Relaxed structures: Cd6MgZnS6Se2

Biaxial strain was applied to Cd6MgZnS6Se2 in the (010) plane. Positive strain is tensile. Indices refer to the conventional cell of the ordered crystal (Fmm2). The atoms and the rest of the lattice relaxed, so that the only stress is the imposed one.

Cd6MgZnS6Se2 (Fmm2), relaxed in r2SCAN (VASP):
{"group": "Fmm2", "cell": {"a": 8.277, "b": 8.278, "c": 23.416}, "sites": [["Cd", "4a", 0, 0, 0.3808], ["Cd", "4a", 0, 0, 0.8785], ["Cd", "8b", 0.25, 0.25, 0.0065], ["Cd", "8b", 0.25, 0.25, 0.2405], ["Mg", "4a", 0, 0, 0.1234], ["S", "8c", 0, 0.2427, 0.57], ["S", "8d", 0.2427, 0, 0.6768], ["S", "8d", 0.2479, 0, 0.9431], ["Se", "8c", 0, 0.2478, 0.3101], ["Zn", "4a", 0, 0, 0.6234]]}

Cd6MgZnS6Se2 (Fmm2), +1.2% biaxial strain in the (010) plane, relaxed in r2SCAN (VASP):
{"group": "Fmm2", "cell": {"a": 8.182, "b": 8.376, "c": 23.697}, "sites": [["Cd", "4a", 0, 0, 0.1208], ["Cd", "4a", 0, 0, 0.6188], ["Cd", "8b", 0.25, 0.25, 0.2587], ["Cd", "8b", 0.25, 0.25, 0.493], ["Mg", "4a", 0, 0, 0.8759], ["S", "8c", 0, 0.2423, 0.3236], ["S", "8c", 0, 0.2482, 0.0576], ["S", "8d", 0.2431, 0, 0.4308], ["Se", "8d", 0.2479, 0, 0.6904], ["Zn", "4a", 0, 0, 0.3764]]}

Cd6MgZnS6Se2 (Fmm2), +1.2% biaxial strain in the (010) plane, relaxed in PBEsol (GPAW):
{"group": "Fmm2", "cell": {"a": 8.116, "b": 8.31, "c": 23.421}, "sites": [["Cd", "4a", 0, 0, 0.1208], ["Cd", "4a", 0, 0, 0.6185], ["Cd", "8b", 0.25, 0.25, 0.2583], ["Cd", "8b", 0.25, 0.25, 0.4935], ["Mg", "4a", 0, 0, 0.8758], ["S", "8c", 0, 0.2408, 0.3227], ["S", "8c", 0, 0.2479, 0.0578], ["S", "8d", 0.2418, 0, 0.4317], ["Se", "8d", 0.2475, 0, 0.6902], ["Zn", "4a", 0, 0, 0.3764]]}

Cd6MgZnS6Se2 (Fmm2), +2.4% biaxial strain in the (010) plane, relaxed in r2SCAN (VASP):
{"group": "Fmm2", "cell": {"a": 8.094, "b": 8.476, "c": 23.978}, "sites": [["Cd", "4a", 0, 0, 0.1202], ["Cd", "4a", 0, 0, 0.6185], ["Cd", "8b", 0.25, 0.25, 0.258], ["Cd", "8b", 0.25, 0.25, 0.4926], ["Mg", "4a", 0, 0, 0.8753], ["S", "8c", 0, 0.2419, 0.3239], ["S", "8c", 0, 0.2485, 0.0582], ["S", "8d", 0.2434, 0, 0.4315], ["Se", "8d", 0.2481, 0, 0.6909], ["Zn", "4a", 0, 0, 0.3762]]}

Cd6MgZnS6Se2 (Fmm2), +2.4% biaxial strain in the (010) plane, relaxed in PBEsol (GPAW):
{"group": "Fmm2", "cell": {"a": 8.025, "b": 8.409, "c": 23.699}, "sites": [["Cd", "4a", 0, 0, 0.1202], ["Cd", "4a", 0, 0, 0.6181], ["Cd", "8b", 0.25, 0.25, 0.2575], ["Cd", "8b", 0.25, 0.25, 0.4931], ["Mg", "4a", 0, 0, 0.8751], ["S", "8c", 0, 0.2404, 0.3231], ["S", "8c", 0, 0.2482, 0.0585], ["S", "8d", 0.2422, 0, 0.4324], ["Se", "8d", 0.2477, 0, 0.6907], ["Zn", "4a", 0, 0, 0.3762]]}

Cd6MgZnS6Se2 (Fmm2), +3.6% biaxial strain in the (010) plane, relaxed in r2SCAN (VASP):
{"group": "Fmm2", "cell": {"a": 8.013, "b": 8.575, "c": 24.259}, "sites": [["Cd", "4a", 0, 0, 0.1196], ["Cd", "4a", 0, 0, 0.6182], ["Cd", "8b", 0.25, 0.25, 0.2573], ["Cd", "8b", 0.25, 0.25, 0.4922], ["Mg", "4a", 0, 0, 0.8748], ["S", "8c", 0, 0.2417, 0.3241], ["S", "8c", 0, 0.2487, 0.0587], ["S", "8d", 0.2436, 0, 0.4321], ["Se", "8d", 0.2483, 0, 0.6913], ["Zn", "4a", 0, 0, 0.3759]]}

Cd6MgZnS6Se2 (Fmm2), +3.6% biaxial strain in the (010) plane, relaxed in PBEsol (GPAW):
{"group": "Fmm2", "cell": {"a": 7.942, "b": 8.508, "c": 23.977}, "sites": [["Cd", "4a", 0, 0, 0.1196], ["Cd", "4a", 0, 0, 0.6178], ["Cd", "8b", 0.25, 0.25, 0.2568], ["Cd", "8b", 0.25, 0.25, 0.4927], ["Mg", "4a", 0, 0, 0.8746], ["S", "8c", 0, 0.24, 0.3233], ["S", "8c", 0, 0.2484, 0.059], ["S", "8d", 0.2425, 0, 0.433], ["Se", "8d", 0.2478, 0, 0.6911], ["Zn", "4a", 0, 0, 0.376]]}

Cd6MgZnS6Se2 (Fmm2), +3.6% biaxial strain in the (010) plane, other dimensions held, relaxed in r2SCAN (VASP):
{"group": "Fmm2", "cell": {"a": 8.277, "b": 8.575, "c": 24.259}, "sites": [["Cd", "4a", 0, 0, 0.1205], ["Cd", "4a", 0, 0, 0.619], ["Cd", "8b", 0.25, 0.25, 0.2581], ["Cd", "8b", 0.25, 0.25, 0.4931], ["Mg", "4a", 0, 0, 0.8758], ["S", "8c", 0, 0.242, 0.3232], ["S", "8c", 0, 0.2486, 0.0579], ["S", "8d", 0.243, 0, 0.4313], ["Se", "8d", 0.2484, 0, 0.6905], ["Zn", "4a", 0, 0, 0.3764]]}

Cd6MgZnS6Se2 (Fmm2), +3.6% biaxial strain in the (010) plane, other dimensions held, relaxed in PBEsol (GPAW):
{"group": "Fmm2", "cell": {"a": 8.212, "b": 8.508, "c": 23.977}, "sites": [["Cd", "4a", 0, 0, 0.1204], ["Cd", "4a", 0, 0, 0.6188], ["Cd", "8b", 0.25, 0.25, 0.2577], ["Cd", "8b", 0.25, 0.25, 0.4936], ["Mg", "4a", 0, 0, 0.8757], ["S", "8c", 0, 0.2404, 0.3224], ["S", "8c", 0, 0.2484, 0.0581], ["S", "8d", 0.2416, 0, 0.4323], ["Se", "8d", 0.2481, 0, 0.6902], ["Zn", "4a", 0, 0, 0.3764]]}
